Relaxed structures: HfSiC2

Films of HfSiC2 with (11-20) faces were cut to different thicknesses. Each has the bulk's composition, and bare surfaces. Indices refer to the conventional cell of the ordered crystal (P3m1). The in-plane lattice was held at the bulk's, and all atoms relaxed.

The (11-20) surface of HfSiC2 (P3m1), 4.9 Å film, relaxed in PBEsol (VASP):
24
Lattice="11.0481 0 0 0 5.7008 0 0 0 16.2914" pbc="T T F"
Hf 0.546 2.966 6.341
Hf 3.544 0.733 6.354
C 10.793 1.047 6.421
C 2.589 2.585 6.45
C 5.596 0.954 6.712
C 8.225 4.887 6.696
Si 9.07 0.793 6.84
Si 6.436 5.024 6.883
Hf 0.7 0.202 8.146
Si 6.353 1.955 8.146
C 8.283 1.988 8.146
Hf 3.462 3.538 8.146
C 5.724 3.778 8.146
Si 8.943 3.834 8.146
C 10.876 3.862 8.146
C 2.859 5.572 8.146
Si 6.436 5.024 9.409
Si 9.07 0.793 9.451
C 5.596 0.954 9.58
C 8.225 4.887 9.595
C 2.589 2.585 9.841
Hf 3.544 0.733 9.937
C 10.793 1.047 9.87
Hf 0.546 2.966 9.95

The (11-20) surface of HfSiC2 (P3m1), 6.6 Å film, relaxed in PBEsol (VASP):
32
Lattice="11.0481 0 0 0 5.7008 0 0 0 17.937" pbc="T T F"
Hf 3.535 0.672 6.309
Hf 0.544 2.939 6.301
C 10.759 1.049 6.387
C 2.556 2.472 6.505
C 5.519 0.988 6.833
C 8.191 4.988 6.835
Si 9.059 0.868 6.903
Si 6.419 5.1 7.061
C 2.795 5.423 8.024
Hf 0.673 0.142 8.061
Si 6.379 2.001 8.139
C 8.308 2.036 8.14
Hf 3.556 3.464 8.111
Si 8.948 3.876 8.143
C 10.855 3.868 8.066
C 5.768 3.818 8.188
C 5.768 0.968 9.749
Hf 3.556 0.613 9.826
Si 8.948 1.025 9.794
Si 6.379 4.852 9.798
C 8.308 4.886 9.797
C 10.855 1.017 9.871
C 2.795 2.573 9.913
Hf 0.673 2.993 9.876
Si 6.419 2.25 10.876
Si 9.059 3.718 11.035
C 8.191 2.138 11.102
C 5.519 3.838 11.104
C 2.556 5.322 11.432
Hf 0.544 0.089 11.636
Hf 3.535 3.523 11.628
C 10.759 3.9 11.55

The (11-20) surface of HfSiC2 (P3m1), 8.2 Å film, relaxed in PBEsol (VASP):
40
Lattice="11.0481 0 0 0 5.7008 0 0 0 19.5827" pbc="T T F"
Hf 0.702 3.133 6.438
Hf 3.521 0.143 6.492
C 10.649 1.397 6.457
C 2.335 1.778 6.725
C 8.096 5.236 6.919
Si 9 1.102 6.991
C 5.277 1.099 7.136
Si 6.336 5.26 7.174
Hf 0.815 0.484 8.038
Hf 3.657 2.761 8.098
C 10.86 4.181 8.055
C 2.623 4.697 8.082
C 8.289 2.283 8.228
Si 8.984 4.113 8.196
Si 6.411 2.134 8.312
C 5.712 3.957 8.342
C 5.904 1.112 9.791
Si 9.023 1.269 9.791
C 10.882 1.415 9.791
C 2.704 1.833 9.791
Hf 0.893 3.354 9.791
Si 6.534 4.974 9.791
C 8.432 5.032 9.791
Hf 3.759 5.611 9.791
C 5.712 3.957 11.241
Si 6.411 2.134 11.271
C 8.289 2.283 11.355
Si 8.984 4.113 11.387
Hf 0.815 0.484 11.545
Hf 3.657 2.761 11.485
C 10.86 4.181 11.528
C 2.623 4.697 11.5
C 5.277 1.099 12.447
Si 6.336 5.26 12.408
Si 9 1.102 12.592
C 8.096 5.236 12.663
C 2.335 1.778 12.858
Hf 3.521 0.143 13.09
C 10.649 1.397 13.126
Hf 0.702 3.133 13.145
